Relaxed structures: HfTiS2Se2

In a sheet of HfTiS2Se2, one Hf atom in 6 was replaced by Zr or Ta. All runs used one cell of 36 atoms, in which the atoms and the in-plane lattice relaxed.

A sheet of HfTiS2Se2, relaxed in r2SCAN:
36
Lattice="6.2483 10.8292 0 -12.4966 0 0 0 0 16.0514" pbc="T T F"
Se -8.294 0 6.54
Se -2.046 0 6.54
Se -8.294 3.61 6.54
Se -2.046 3.61 6.54
Se -8.294 7.22 6.54
Se -2.046 7.22 6.54
Se -5.268 1.805 6.561
Se 0.981 1.805 6.561
Se -5.268 5.415 6.561
Se 0.981 5.415 6.561
Se -5.268 9.024 6.561
Se 0.981 9.024 6.561
Ti -6.28 0 8.116
Ti -0.031 0 8.116
Ti -6.28 3.61 8.116
Ti -0.031 3.61 8.116
Ti -6.28 7.22 8.116
Ti -0.031 7.22 8.116
Hf -9.394 1.805 8.173
Hf -3.145 1.805 8.173
Hf -3.145 5.415 8.173
Hf 3.103 5.415 8.173
Hf -3.145 9.024 8.173
Hf 3.103 9.024 8.173
S -10.501 0 9.524
S -4.253 0 9.524
S -7.232 1.805 9.464
S -0.984 1.805 9.464
S -4.253 3.61 9.524
S 1.996 3.61 9.524
S -7.232 5.415 9.464
S -0.984 5.415 9.464
S -4.253 7.22 9.524
S 1.996 7.22 9.524
S -7.232 9.024 9.464
S -0.984 9.024 9.464

Zr substituting for Hf in a sheet of HfTiS2Se2, 1 in 6, relaxed in r2SCAN:
36
Lattice="6.2546 10.8393 0 -12.5092 0 0 0 0 16.0514" pbc="T T F"
Se -2.047 0.001 6.536
Se -8.3 3.617 6.546
Se -2.047 3.613 6.536
Se -8.302 7.225 6.536
Se -2.047 7.227 6.536
Se -2.046 10.835 6.546
Se -5.274 1.807 6.558
Se 0.976 1.807 6.569
Se -5.274 5.421 6.557
Se 0.981 5.419 6.561
Se -5.273 9.033 6.561
Se 0.98 9.031 6.557
Ti -0.033 -0.001 8.116
Ti -6.282 3.617 8.112
Ti -0.033 3.614 8.116
Ti -6.287 7.228 8.116
Ti -0.033 7.224 8.116
Ti -0.027 10.835 8.112
Zr -9.4 1.807 8.212
Hf -3.149 1.807 8.168
Hf -3.149 5.419 8.165
Hf 3.106 5.426 8.172
Hf -3.149 9.027 8.172
Hf 3.105 9.034 8.165
S -7.203 1.807 9.474
S -0.988 1.807 9.462
S -4.251 3.615 9.519
S 1.98 3.643 9.537
S -7.239 5.421 9.462
S -0.99 5.424 9.461
S -4.258 7.221 9.52
S 1.996 7.231 9.52
S -7.244 9.028 9.461
S -0.984 9.031 9.462
S -4.275 10.81 9.537
S 2.003 10.838 9.519

Zr substituting for Hf in a sheet of HfTiS2Se2, 1 in 6, relaxed in PBEsol:
36
Lattice="6.1313 10.6174 0 -12.2626 0 0 0 0 16.0514" pbc="T T F"
Se -2.005 0.001 6.508
Se -5.177 1.77 6.536
Se 0.951 1.77 6.546
Se -8.135 3.542 6.517
Se -2.005 3.539 6.508
Se -5.177 5.31 6.536
Se 0.955 5.308 6.539
Se -8.136 7.077 6.507
Se -2.005 7.08 6.507
Se -5.176 8.849 6.539
Se 0.954 8.846 6.536
Se -2.004 10.614 6.517
Ti -6.152 3.541 8.127
Ti -0.023 3.541 8.131
Ti -6.155 7.078 8.129
Ti -0.023 7.078 8.129
Ti -0.021 10.616 8.127
Ti 6.108 10.616 8.131
Zr -9.215 1.77 8.201
Hf -3.085 1.77 8.165
Hf -3.085 5.308 8.161
Hf 3.046 5.313 8.169
Hf -3.085 8.843 8.169
Hf 3.046 8.849 8.161
S -7.062 1.77 9.491
S -0.966 1.77 9.48
S -4.174 3.54 9.542
S -7.094 5.31 9.48
S -0.967 5.313 9.479
S -4.181 7.073 9.543
S 1.95 7.083 9.543
S -7.099 8.843 9.479
S -0.962 8.847 9.48
S 1.957 10.616 9.542
S 1.935 3.566 9.559
S -4.196 10.591 9.559

Ta substituting for Hf in a sheet of HfTiS2Se2, 1 in 6, relaxed in r2SCAN:
36
Lattice="6.2118 10.7645 0 -12.4236 0 0 0 0 16.0514" pbc="T T F"
Se -2.039 0.001 6.522
Se -8.285 0.052 6.54
Se -8.285 3.536 6.54
Se -2.039 3.587 6.522
Se -8.255 7.17 6.53
Se -2.044 7.182 6.53
Se -11.383 1.794 6.56
Se -5.251 1.794 6.562
Se -5.252 5.378 6.557
Se 0.978 5.381 6.554
Se -5.234 8.972 6.554
Se 0.96 8.975 6.557
Ti -0.032 0.017 8.086
Ti -6.225 3.617 8.106
Ti -0.032 3.571 8.086
Ti -6.241 7.19 8.133
Ti -0.029 7.163 8.133
Ti -0.014 10.735 8.106
Ta -9.295 1.794 8.19
Hf -3.133 1.794 8.172
Hf -3.118 5.384 8.179
Hf 3.089 5.384 8.168
Hf -3.123 8.969 8.168
Hf 3.093 8.969 8.179
S -4.242 0.001 9.54
S -10.398 0.068 9.506
S -7.272 1.794 9.467
S -0.975 1.794 9.469
S 2.026 3.52 9.506
S -4.242 3.587 9.54
S -7.197 5.382 9.483
S -0.976 5.361 9.478
S -4.221 7.19 9.544
S 1.991 7.163 9.544
S -7.188 8.992 9.478
S -0.985 8.971 9.483

Ta substituting for Hf in a sheet of HfTiS2Se2, 1 in 6, relaxed in PBEsol:
36
Lattice="6.0849 10.5505 0 -12.1697 0 0 0 0 16.0514" pbc="T T F"
Se -8.106 0.044 6.505
Se -5.145 1.758 6.537
Se 0.996 1.758 6.531
Se -8.106 3.473 6.505
Se -1.994 3.521 6.501
Se -5.155 5.271 6.538
Se 0.956 5.275 6.529
Se -8.084 7.033 6.506
Se -1.999 7.034 6.506
Se -5.129 8.792 6.529
Se 0.93 8.797 6.538
Se 4.09 10.547 6.501
Ti -0.015 0.017 8.107
Ta -9.106 1.758 8.149
Ti -6.102 3.534 8.124
Ti -0.015 3.5 8.107
Ti -6.11 7.028 8.143
Ti -0.025 7.039 8.143
Ti -0.017 10.533 8.124
Hf -3.067 1.758 8.17
Hf -3.048 5.273 8.182
Hf 3.015 5.275 8.165
Hf -3.07 8.792 8.165
Hf 3.037 8.794 8.182
S -10.192 0.066 9.522
S -7.121 1.758 9.482
S -0.944 1.758 9.491
S 1.978 3.451 9.522
S -7.045 5.272 9.502
S -0.949 5.256 9.5
S -7.034 8.812 9.5
S -0.96 8.795 9.502
S -4.163 0.005 9.564
S -4.163 3.512 9.564
S -4.142 7.047 9.567
S 1.943 7.021 9.567
